Fe3CoPdNi (Amm2)

The starting structure is that of CoFe (Pm-3m), with 1/3 of the Co replaced by Pd and 1/3 of the Co replaced by Ni in one ordered arrangement.

PBEsol: plane-wave DFT, gave the structure
SevenNet-l3i5: machine-learned potential, relaxed for itself

Computing times, on virtual CPUs of a shared Intel Xeon (Granite Rapids) server
Method | k-points | One run
PBEsol | 10×11×11 | 76 s on 12 CPUs
SevenNet-l3i5 | n/a | under 1 s on 1 CPU
One run is the wall time to compute the 6-atom cell from scratch, at fixed geometry with those k-points, plus any analysis of its bands, orbitals and charges, which differs between methods.

The density of states is a broadened average over interpolated bands, and can be 20% or more from the value at the Fermi level itself. Bulk Fe3CoPdNi was computed with parallel spins. At its relaxed geometry under PBEsol, the lower of two antiparallel starts ends about 45 meV per magnetic atom higher, and no other order was tried.

The crystal is orthorhombic (Amm2). Its primitive cell in fractional coordinates:
a, b, c = 3.565, 5.674, 5.674 Å; α, β, γ = 37.4°, 90°, 90°
Fe 0 0.9944 0.9944
Fe 0 0.6652 0.6652
Fe 0 0.3403 0.3403
Co 0.5 0.4958 0.4958
Ni 0.5 0.8364 0.8364
Pd 0.5 0.1678 0.1678

At 0 K, SevenNet-l3i5 finds it unstable, with imaginary vibration in a supercell of 48 atoms (down to 43i cm⁻¹). In PBEsol it is unstable against its elements.

Property | PBEsol | SevenNet-l3i5
Formation energy (eV/atom) | 0.021 | −0.074
Spin moment per atom (μB) | 1.73 | n/a
Volume per atom (Å³) | 11.62 | 12.27
Bulk modulus (GPa) | n/a | 179
Density of states at E_F (states/eV per atom) | 0.86 | n/a

It has no band gap in PBEsol, and the states at the Fermi level are mainly Fe d and Co d.